Relaxed structures: SnGe8C

In SnGe8C, every Sn atom was replaced by Si or Pb. Each began in the structure of SnGe8C, and the atoms and the lattice relaxed within its symmetry.

SnGe8C (R3m), relaxed in LDA (VASP):
{"group": "R3m", "cell": {"a": 3.918, "c": 48.5}, "sites": [["C", "3a", 0, 0, 0.0021], ["Ge", "3a", 0, 0, 0.0431], ["Ge", "3a", 0, 0, 0.2567], ["Ge", "3a", 0, 0, 0.3943], ["Ge", "3a", 0, 0, 0.4445], ["Ge", "3a", 0, 0, 0.6075], ["Ge", "3a", 0, 0, 0.6582], ["Ge", "3a", 0, 0, 0.7956], ["Ge", "3a", 0, 0, 0.8455], ["Sn", "3a", 0, 0, 0.2026]]}

SnGe8C (R3m), relaxed in SCAN+rVV10 (VASP):
{"group": "R3m", "cell": {"a": 3.923, "c": 48.474}, "sites": [["C", "3a", 0, 0, 0.0022], ["Ge", "3a", 0, 0, 0.0433], ["Ge", "3a", 0, 0, 0.2566], ["Ge", "3a", 0, 0, 0.3945], ["Ge", "3a", 0, 0, 0.4447], ["Ge", "3a", 0, 0, 0.6073], ["Ge", "3a", 0, 0, 0.6579], ["Ge", "3a", 0, 0, 0.7956], ["Ge", "3a", 0, 0, 0.8454], ["Sn", "3a", 0, 0, 0.2024]]}

SnGe8C (R3m), relaxed in r2SCAN+rVV10 (our DFT code):
{"group": "R3m", "cell": {"a": 3.929, "c": 48.448}, "sites": [["C", "3a", 0, 0, 0.9977], ["Ge", "3a", 0, 0, 0.1545], ["Ge", "3a", 0, 0, 0.2044], ["Ge", "3a", 0, 0, 0.342], ["Ge", "3a", 0, 0, 0.3927], ["Ge", "3a", 0, 0, 0.5554], ["Ge", "3a", 0, 0, 0.6056], ["Ge", "3a", 0, 0, 0.7434], ["Ge", "3a", 0, 0, 0.9567], ["Sn", "3a", 0, 0, 0.7976]]}

SnGe8C (R3m), relaxed in HSE06 (our DFT code):
{"group": "R3m", "cell": {"a": 3.944, "c": 48.66}, "sites": [["C", "3a", 0, 0, 0.9977], ["Ge", "3a", 0, 0, 0.1544], ["Ge", "3a", 0, 0, 0.2044], ["Ge", "3a", 0, 0, 0.3419], ["Ge", "3a", 0, 0, 0.3927], ["Ge", "3a", 0, 0, 0.5554], ["Ge", "3a", 0, 0, 0.6057], ["Ge", "3a", 0, 0, 0.7435], ["Ge", "3a", 0, 0, 0.9568], ["Sn", "3a", 0, 0, 0.7976]]}

SnGe8C (R3m), relaxed in HISS (our DFT code):
{"group": "R3m", "cell": {"a": 3.917, "c": 48.245}, "sites": [["C", "3a", 0, 0, 0.9976], ["Ge", "3a", 0, 0, 0.1542], ["Ge", "3a", 0, 0, 0.2043], ["Ge", "3a", 0, 0, 0.3422], ["Ge", "3a", 0, 0, 0.3929], ["Ge", "3a", 0, 0, 0.5552], ["Ge", "3a", 0, 0, 0.6056], ["Ge", "3a", 0, 0, 0.7436], ["Ge", "3a", 0, 0, 0.9566], ["Sn", "3a", 0, 0, 0.7978]]}

SiGe8C (R3m), relaxed in LDA (VASP):
{"group": "R3m", "cell": {"a": 3.845, "c": 47.245}, "sites": [["C", "3a", 0, 0, 0.0008], ["Ge", "3a", 0, 0, 0.0427], ["Ge", "3a", 0, 0, 0.2521], ["Ge", "3a", 0, 0, 0.3955], ["Ge", "3a", 0, 0, 0.4468], ["Ge", "3a", 0, 0, 0.6043], ["Ge", "3a", 0, 0, 0.656], ["Ge", "3a", 0, 0, 0.7992], ["Ge", "3a", 0, 0, 0.8509], ["Si", "3a", 0, 0, 0.2016]]}

SiGe8C (R3m), relaxed in SCAN+rVV10 (VASP):
{"group": "R3m", "cell": {"a": 3.845, "c": 47.155}, "sites": [["C", "3a", 0, 0, 0.0011], ["Ge", "3a", 0, 0, 0.0432], ["Ge", "3a", 0, 0, 0.2519], ["Ge", "3a", 0, 0, 0.3958], ["Ge", "3a", 0, 0, 0.4471], ["Ge", "3a", 0, 0, 0.6039], ["Ge", "3a", 0, 0, 0.6557], ["Ge", "3a", 0, 0, 0.7991], ["Ge", "3a", 0, 0, 0.8508], ["Si", "3a", 0, 0, 0.2013]]}

SiGe8C (R3m), relaxed in HSE06 (our DFT code):
{"group": "R3m", "cell": {"a": 3.863, "c": 47.409}, "sites": [["C", "3a", 0, 0, 0.0012], ["Ge", "3a", 0, 0, 0.0432], ["Ge", "3a", 0, 0, 0.252], ["Ge", "3a", 0, 0, 0.3956], ["Ge", "3a", 0, 0, 0.447], ["Ge", "3a", 0, 0, 0.6039], ["Ge", "3a", 0, 0, 0.6557], ["Ge", "3a", 0, 0, 0.7991], ["Ge", "3a", 0, 0, 0.8508], ["Si", "3a", 0, 0, 0.2014]]}

SiGe8C (R3m), relaxed in HISS (our DFT code):
{"group": "R3m", "cell": {"a": 3.835, "c": 47.072}, "sites": [["C", "3a", 0, 0, 0.0014], ["Ge", "3a", 0, 0, 0.0434], ["Ge", "3a", 0, 0, 0.252], ["Ge", "3a", 0, 0, 0.3956], ["Ge", "3a", 0, 0, 0.4471], ["Ge", "3a", 0, 0, 0.6039], ["Ge", "3a", 0, 0, 0.6556], ["Ge", "3a", 0, 0, 0.799], ["Ge", "3a", 0, 0, 0.8507], ["Si", "3a", 0, 0, 0.2014]]}

PbGe8C (R3m), unstable to distortion according to a learned potential, relaxed in LDA (VASP):
{"group": "R3m", "cell": {"a": 3.927, "c": 49.274}, "sites": [["C", "3a", 0, 0, 0.0025], ["Ge", "3a", 0, 0, 0.0429], ["Ge", "3a", 0, 0, 0.2586], ["Ge", "3a", 0, 0, 0.3938], ["Ge", "3a", 0, 0, 0.4433], ["Ge", "3a", 0, 0, 0.609], ["Ge", "3a", 0, 0, 0.659], ["Ge", "3a", 0, 0, 0.7941], ["Ge", "3a", 0, 0, 0.8433], ["Pb", "3a", 0, 0, 0.2035]]}

PbGe8C (R3m), unstable to distortion according to a learned potential, relaxed in SCAN+rVV10 (VASP):
{"group": "R3m", "cell": {"a": 3.936, "c": 48.953}, "sites": [["C", "3a", 0, 0, 0.0026], ["Ge", "3a", 0, 0, 0.0433], ["Ge", "3a", 0, 0, 0.2579], ["Ge", "3a", 0, 0, 0.3941], ["Ge", "3a", 0, 0, 0.4439], ["Ge", "3a", 0, 0, 0.6082], ["Ge", "3a", 0, 0, 0.6586], ["Ge", "3a", 0, 0, 0.7945], ["Ge", "3a", 0, 0, 0.8439], ["Pb", "3a", 0, 0, 0.203]]}

PbGe8C (R3m), unstable to distortion according to a learned potential, relaxed in r2SCAN+rVV10 (our DFT code):
{"group": "R3m", "cell": {"a": 3.942, "c": 49.049}, "sites": [["C", "3a", 0, 0, 0.9973], ["Ge", "3a", 0, 0, 0.1563], ["Ge", "3a", 0, 0, 0.2057], ["Ge", "3a", 0, 0, 0.3413], ["Ge", "3a", 0, 0, 0.3915], ["Ge", "3a", 0, 0, 0.5563], ["Ge", "3a", 0, 0, 0.6061], ["Ge", "3a", 0, 0, 0.7418], ["Ge", "3a", 0, 0, 0.9567], ["Pb", "3a", 0, 0, 0.797]]}

PbGe8C (R3m), unstable to distortion according to a learned potential, relaxed in HSE06 (our DFT code):
{"group": "R3m", "cell": {"a": 3.959, "c": 49.183}, "sites": [["C", "3a", 0, 0, 0.9973], ["Ge", "3a", 0, 0, 0.156], ["Ge", "3a", 0, 0, 0.2055], ["Ge", "3a", 0, 0, 0.3413], ["Ge", "3a", 0, 0, 0.3917], ["Ge", "3a", 0, 0, 0.5562], ["Ge", "3a", 0, 0, 0.6061], ["Ge", "3a", 0, 0, 0.742], ["Ge", "3a", 0, 0, 0.9568], ["Pb", "3a", 0, 0, 0.7971]]}

PbGe8C (R3m), unstable to distortion according to a learned potential, relaxed in HISS (our DFT code):
{"group": "R3m", "cell": {"a": 3.931, "c": 48.755}, "sites": [["C", "3a", 0, 0, 0.9973], ["Ge", "3a", 0, 0, 0.1558], ["Ge", "3a", 0, 0, 0.2055], ["Ge", "3a", 0, 0, 0.3415], ["Ge", "3a", 0, 0, 0.3918], ["Ge", "3a", 0, 0, 0.5561], ["Ge", "3a", 0, 0, 0.606], ["Ge", "3a", 0, 0, 0.7421], ["Ge", "3a", 0, 0, 0.9568], ["Pb", "3a", 0, 0, 0.7971]]}
